Relaxed structures: AuNiO2

One point defect at a time was put into AuNiO2: O vacancy; Li interstitial. The perfect cell has 32 atoms. Its lattice was held, and the atoms relaxed.

AuNiO2 (P63/mmc), spin-polarized, relaxed in PBEsol (VASP):
{"group": "P6_3/mmc", "cell": {"a": 2.924, "c": 12.05}, "sites": [["Au", "2d", "1/3", "2/3", 0.75], ["Ni", "2a", 0, 0, 0], ["O", "4f", "1/3", "2/3", 0.58]]}

A neutral O vacancy in AuNiO2 (P63/mmc), 32-atom cell, spin-polarized, relaxed in PBEsol (VASP) (doubtful):
{"group": "P3m1", "cell": {"a": 5.847, "c": 12.05}, "sites": [["Au", "1a", 0, 0, 0.2847], ["Au", "1c", "2/3", "1/3", 0.754], ["Au", "3d", 0.165, 0.33, 0.7462], ["Au", "3d", 0.5012, 0.0023, 0.2504], ["Ni", "1b", "1/3", "2/3", 0.4973], ["Ni", "1b", "1/3", "2/3", 0.9994], ["Ni", "3d", 0.3281, 0.164, 0.4953], ["Ni", "3d", 0.3289, 0.1644, 0.0011], ["O", "1a", 0, 0, 0.079], ["O", "1c", "2/3", "1/3", 0.5881], ["O", "1c", "2/3", "1/3", 0.9237], ["O", "3d", 0.0022, 0.5011, 0.0812], ["O", "3d", 0.1589, 0.3177, 0.5724], ["O", "3d", 0.1678, 0.3356, 0.9179], ["O", "3d", 0.5045, 0.009, 0.4201]]}

A neutral Li interstitial in AuNiO2 (P63/mmc), 32-atom cell, spin-polarized, relaxed in PBEsol (VASP):
{"group": "P3m1", "cell": {"a": 5.847, "c": 12.05}, "sites": [["Au", "1a", 0, 0, 0.2517], ["Au", "1c", "2/3", "1/3", 0.7498], ["Au", "3d", 0.0001, 0.5, 0.2493], ["Au", "3d", 0.173, 0.346, 0.7567], ["Li", "1a", 0, 0, 0.6235], ["Ni", "1b", "1/3", "2/3", 0.0035], ["Ni", "1b", "1/3", "2/3", 0.4987], ["Ni", "3d", 0.334, 0.167, 0.0024], ["Ni", "3d", 0.3406, 0.1703, 0.4964], ["O", "1a", 0, 0, 0.083], ["O", "1a", 0, 0, 0.4215], ["O", "1c", "2/3", "1/3", 0.5786], ["O", "1c", "2/3", "1/3", 0.9205], ["O", "3d", 0.004, 0.502, 0.4169], ["O", "3d", 0.1658, 0.3316, 0.9248], ["O", "3d", 0.1701, 0.3402, 0.5835], ["O", "3d", 0.5014, 0.0027, 0.0814]]}
